Relaxed structures: In2Ga2N3Sb

In In2Ga2N3Sb, every N atom was replaced by P or As. Each began in the structure of In2Ga2N3Sb, and the atoms and the lattice relaxed within its symmetry.

In2Ga2N3Sb (P3m1), unstable to distortion according to a learned potential, relaxed in r2SCAN+rVV10 (VASP):
{"group": "P3m1", "cell": {"a": 3.267, "c": 14.714}, "sites": [["Ga", "1b", "1/3", "2/3", 0.4221], ["Ga", "1c", "2/3", "1/3", 0.2461], ["In", "1b", "1/3", "2/3", 0.0566], ["In", "1c", "2/3", "1/3", 0.8488], ["N", "1b", "1/3", "2/3", 0.2049], ["N", "1c", "2/3", "1/3", 0.3789], ["N", "1c", "2/3", "1/3", 0.9968], ["Sb", "1b", "1/3", "2/3", 0.6057]]}

In2Ga2P3Sb (P3m1), relaxed in r2SCAN+rVV10 (VASP):
{"group": "P3m1", "cell": {"a": 4.088, "c": 13.69}, "sites": [["Ga", "1b", "1/3", "2/3", 0.476], ["Ga", "1c", "2/3", "1/3", 0.2535], ["In", "1b", "1/3", "2/3", 0.0158], ["In", "1c", "2/3", "1/3", 0.7659], ["P", "1b", "1/3", "2/3", 0.2023], ["P", "1c", "2/3", "1/3", 0.4274], ["P", "1c", "2/3", "1/3", 0.9496], ["Sb", "1b", "1/3", "2/3", 0.6694]]}

In2Ga2As3Sb (P3m1), relaxed in r2SCAN+rVV10 (VASP):
{"group": "P3m1", "cell": {"a": 4.21, "c": 14.017}, "sites": [["As", "1b", "1/3", "2/3", 0.2013], ["As", "1c", "2/3", "1/3", 0.431], ["As", "1c", "2/3", "1/3", 0.9454], ["Ga", "1b", "1/3", "2/3", 0.4836], ["Ga", "1c", "2/3", "1/3", 0.2546], ["In", "1b", "1/3", "2/3", 0.0127], ["In", "1c", "2/3", "1/3", 0.7592], ["Sb", "1b", "1/3", "2/3", 0.6722]]}
